Relaxed structures: Ag5NI2

In Ag5NI2, every I atom was replaced by Cl or Br. Each began in the structure of Ag5NI2, and the atoms and the lattice relaxed within its symmetry.

Ag5NCl2 (R-3m), unstable to distortion according to a learned potential, relaxed in PBEsol:
{"group": "R-3m", "cell": {"a": 3.992, "c": 32.32}, "sites": [["Ag", "3b", 0, 0, 0.5], ["Ag", "6c", 0, 0, 0.0706], ["Ag", "6c", 0, 0, 0.3116], ["Cl", "6c", 0, 0, 0.212], ["N", "3a", 0, 0, 0]]}

Ag5NBr2 (R-3m), held on the lattice of Ag5NI2, relaxed in PBEsol:
{"group": "R-3m", "cell": {"a": 4.157, "c": 34.468}, "sites": [["Ag", "3b", 0, 0, 0.5], ["Ag", "6c", 0, 0, 0.0644], ["Ag", "6c", 0, 0, 0.3151], ["Br", "6c", 0, 0, 0.2156], ["N", "3a", 0, 0, 0]]}
